Relaxed structures: TaMo

Films of TaMo with (100) faces were cut to different thicknesses. Each has the bulk's composition, and bare surfaces. The in-plane lattice was held at the bulk's, and all atoms relaxed.

The (100) surface of TaMo (Cmmm), 6.5 Å film, relaxed in PBE:
8
Lattice="4.4723 0 0 0 4.6736 0 0 0 17.849" pbc="T T F"
Ta 2.236 0 6.566
Mo 0 2.337 6.722
Mo 0 0 8.022
Ta 2.236 2.337 8.112
Ta 2.236 0 9.737
Mo 0 2.337 9.827
Mo 0 0 11.127
Ta 2.236 2.337 11.283

The (100) surface of TaMo (Cmmm), 8.1 Å film, relaxed in PBE:
10
Lattice="4.4723 0 0 0 4.6736 0 0 0 19.4654" pbc="T T F"
Ta 2.236 0 6.592
Mo 0 2.337 6.739
Mo 0 0 8.066
Ta 2.236 2.337 8.094
Ta 2.236 0 9.733
Mo 0 2.337 9.733
Mo 0 0 11.4
Ta 2.236 2.337 11.372
Mo 0 2.337 12.727
Ta 2.236 0 12.874

The (100) surface of TaMo (Cmmm), 9.7 Å film, relaxed in PBE:
12
Lattice="4.4723 0 0 0 4.6736 0 0 0 21.0817" pbc="T T F"
Ta 2.236 0 6.574
Mo 0 2.337 6.721
Mo 0 0 8.055
Ta 2.236 2.337 8.116
Ta 2.236 0 9.681
Mo 0 2.337 9.746
Mo 0 0 11.336
Ta 2.236 2.337 11.401
Ta 2.236 0 12.966
Mo 0 2.337 13.027
Mo 0 0 14.361
Ta 2.236 2.337 14.508

The (100) surface of TaMo (Cmmm), 11.3 Å film, relaxed in PBE:
14
Lattice="4.4723 0 0 0 4.6736 0 0 0 22.6981" pbc="T T F"
Ta 2.236 0 6.567
Mo 0 2.337 6.718
Mo 0 0 8.052
Ta 2.236 2.337 8.099
Ta 2.236 0 9.717
Mo 0 2.337 9.751
Mo 0 0 11.349
Ta 2.236 2.337 11.349
Mo 0 2.337 12.947
Ta 2.236 0 12.981
Mo 0 0 14.646
Ta 2.236 2.337 14.599
Mo 0 2.337 15.98
Ta 2.236 0 16.131
